Relaxed structures: Ga

The crystal structure of Ga was changed from Cmce to bcc, Cmcm or I-43d. The composition was held, and the atoms and the lattice relaxed within each structure's symmetry.

Ga (I-43d), unstable to distortion according to a learned potential, relaxed in PBEsol (GPAW):
{"group": "I-43d", "cell": {"a": 5.988}, "sites": [["Ga", "12b", 0, 0.25, 0.875]]}
